Na2NiCuAs2 (P-6m2)

Na2NiCuAs2 was modelled from Sr2NiCuAs2 (P-6m2) by replacing Sr by Na.

Method
We optimised the atoms and lattice with plane-wave PBEsol in our DFT code, keeping the symmetry. For comparison we relaxed it with the hybrid HSE06 (our DFT code), the machine-learned potential MACE-MPA-0 and r2SCAN (our DFT code).

Computing times, on virtual CPUs of a shared AMD EPYC server
Method | k-points | One run
PBEsol (our DFT code) | 10×10×4 | 31 s on 1 CPU
r2SCAN (our DFT code) | 10×10×4 | 27 s on 1 CPU
rMS-RPBEl (VASP) | 10×10×4 | not given
HSE06 (our DFT code) | 8×8×3 | 70 s on 2 CPUs
RPA@r2SCAN (VASP) | n/a | not given
MACE-MPA-0 | n/a | under 1 s on 1 CPU
PBEsol+DMFT (w2dynamics) | 12×12×4 | not given
One run is the wall time to compute the 6-atom cell from scratch, at fixed geometry with those k-points, plus any analysis of its bands, orbitals and charges, which differs between methods. The RPA's time for a cell covers about twenty starts of its program, on the primitive cell and several k-meshes, which count as one run. DMFT's k-points and times are for primitive cells, which can have fewer atoms, and one run covers its bands and all the iterations of its loop.

The properties listed below are for a state with no moment on Ni. HSE06 tends to make a metal's bands too wide and its moments too large, so a GGA is often nearer to measurement. The density of states is a broadened average over interpolated bands, and can be 20% or more from the value at the Fermi level itself.

Structure
The crystal is hexagonal (P-6m2). Its primitive cell in POSCAR format:
Na2NiCuAs2
1.0
3.9412 0 0
-1.9706 3.4132 0
0 0 8.7035
Ni Cu As Na
1 1 2 2
Direct
0.3333 0.6667 0
0.6667 0.3333 0.5
0.3333 0.6667 0.5
0.6667 0.3333 0
0 0 0.2518
0 0 0.7482

Stability
At 0 K, MACE-MPA-0 finds no imaginary vibration in a supercell of 24 atoms. The RPA's numerical error is about 5 meV per atom in a crystal with a clear gap and 15 in one without, or at times three times that, so it doesn't resolve smaller differences. Its formation energies count from magnetic elements whose own energies can be 0.1 to 0.2 eV per atom off. In RPA@r2SCAN (VASP), at the PBEsol geometry and so with some strain energy, this crystal's formation energy from the elements is −0.253 eV/atom.

Properties
Method | Formation energy (eV/atom) | Volume per atom (Å³) | Bulk modulus (GPa) | Density of states at E_F (states/eV per atom)
PBEsol | −0.181 | 19.51 | n/a | 0.60
HSE06 | −0.204 | 20.15 | n/a | 0.48
MACE-MPA-0 | −0.234 | 20.83 | 44 | n/a
r2SCAN | −0.284 | 19.74 | n/a | 0.60

It has no band gap in PBEsol, and the states at the Fermi level are mainly As p and Ni d. It has none in HSE06 either. Dynamical mean-field theory (PBEsol+DMFT in w2dynamics; U = 8.5 eV and J = 0.93 eV on Ni d; a static U of 2 eV on As p) describes the paramagnet at 600 K. Such results depend on U and J, and some true Mott insulators stay metals. The paramagnet is a Fermi liquid. It has a mass enhancement of 1.3 and no large unscreened d moment.